Relaxed structures: Pt2Cu

Films of Pt2Cu were cut with (0001) or (10-11) faces. Each has the bulk's composition, and bare surfaces. The in-plane lattice was held at the bulk's, and all atoms relaxed.

Pt2Cu (R-3m), relaxed in r2SCAN:
{"group": "R-3m", "cell": {"a": 2.71, "c": 20.169}, "sites": [["Cu", "3a", 0, 0, 0], ["Pt", "6c", 0, 0, 0.2281]]}

Pt2Cu (R-3m), relaxed in PBEsol:
{"group": "R-3m", "cell": {"a": 2.697, "c": 20.008}, "sites": [["Cu", "3a", 0, 0, 0], ["Pt", "6c", 0, 0, 0.2275]]}

The (0001) surface of Pt2Cu (R-3m), 13.2 Å film, relaxed in r2SCAN:
6
Lattice="2.7096 0 0 -1.3548 2.3466 0 0 0 23.837" pbc="T T F"
Pt 0 0 6.463
Cu 1.355 0.782 8.561
Pt 0 1.564 10.689
Pt 1.355 0.782 13.148
Cu 0 1.564 15.276
Pt 0 0 17.374

The (0001) surface of Pt2Cu (R-3m), 13.2 Å film, relaxed in PBEsol:
6
Lattice="2.6971 0 0 -1.3486 2.3358 0 0 0 23.837" pbc="T T F"
Pt 0 0 6.496
Cu 1.349 0.779 8.587
Pt 0 1.557 10.709
Pt 1.349 0.779 13.128
Cu 0 1.557 15.25
Pt 0 0 17.341

The (10-11) surface of Pt2Cu (R-3m), 11.6 Å film, relaxed in r2SCAN:
15
Lattice="6.9027 0.0174 0 -0.5385 2.6556 0 0 0 23.365" pbc="T T F"
Cu 6.158 1.249 7.132
Pt 3.716 2.136 7.112
Pt 1.67 0.339 7.179
Cu 0.181 0.037 9.377
Pt 4.696 0.952 9.362
Pt 2.025 1.793 9.503
Pt 5.068 2.41 11.604
Cu 0.549 1.494 11.682
Pt 2.933 0.595 11.761
Pt 5.976 1.212 13.862
Cu 1.456 0.295 13.988
Pt 3.305 2.053 14.003
Cu 1.842 1.756 16.233
Pt 6.331 2.666 16.186
Pt 4.284 0.869 16.253

The (10-11) surface of Pt2Cu (R-3m), 11.6 Å film, relaxed in PBEsol:
15
Lattice="6.8488 0.0128 0 -0.536 2.6433 0 0 0 23.365" pbc="T T F"
Pt 3.661 2.118 7.138
Pt 1.639 0.332 7.199
Cu 6.089 1.235 7.173
Cu 0.162 0.033 9.4
Pt 4.634 0.94 9.383
Pt 1.999 1.781 9.502
Pt 5.018 2.394 11.618
Pt 2.918 0.592 11.747
Cu 0.544 1.486 11.682
Pt 5.937 1.204 13.863
Cu 1.461 0.296 13.965
Pt 3.302 2.046 13.982
Pt 4.275 0.867 16.227
Cu 1.847 1.751 16.192
Pt 6.298 2.653 16.166
